Crystal record: Ta9Re4Co (P63/mmc)

The starting structure is that of Zr9Mo4Ni (P63/mmc), with Ni replaced by Co, Zr replaced by Ta, and Mo replaced by Re.

VASP relaxed the atoms and the lattice in PBE, with PBE PAW potentials (Co, Ta_pv, Re), a 520 eV cutoff, Gaussian smearing of 0.1 eV and 4×4×3 k-points along the computed cell's own vectors. The spins are collinear and spin–orbit coupling is left out, so no moment has an orbital part. An atom's moment is the part within a sphere round it, so the atoms' moments needn't add up to the cell's.

Computing times, on virtual CPUs of a shared Intel Xeon server
Method | k-points | Work | Runs | Total CPU time
PBE (VASP) | 4×4×3 | 1 cell of 28 atoms, relaxed | 4 | 4 h
A total includes any relaxation, mostly from another method's geometry, and further runs for band edges, spin states, other properties or references, whose cells and meshes can differ.

The PBE formation energy is against the pure elements, each relaxed by the same method, and has no fitted corrections. In a test on known compounds, such values lay typically 0.05 eV per atom from measured enthalpies, and over 0.18 in one case of ten. It doesn't show whether the crystal is stable against other compounds.

Property | Method and value
Net spin moment of the 28-atom cell | PBE gives 0.00 μB
Formation energy | PBE gives −0.103 eV/atom
Volume | PBE gives 17.31 Å³ per atom

In PBE the state given has no atom with a moment of 0.1 μB or more, and no gap or one of under 0.1 eV. Its spins started with sizes of 2.5 μB on Co. The crystal was first relaxed from a start with parallel spins, and one other pattern of signs was then tried at that geometry. That ended with much the same moments as the first. An order that wasn't tried may lie lower. The relaxation kept the symmetry of the atoms and their starting spins. Any distortions of under 0.02 Å were then averaged out.

The crystal is hexagonal, P63/mmc (No. 194), with a = 8.162 Å, c = 8.399 Å. These and the sites are of the conventional cell, and the computed one has 28 atoms.

Element | Site | Position | Spin moment in PBE (μB)
Co | 2c | 1/3, 2/3, 1/4 | 0.00
Ta | 12k | 0.2015, 0.4030, 0.0553 | 0.00
Ta | 6h | 0.5394, 0.0788, 1/4 | 0.00
Re | 6h | 0.2258, 0.1129, 1/4 | 0.00
Re | 2a | 0, 0, 0 | 0.00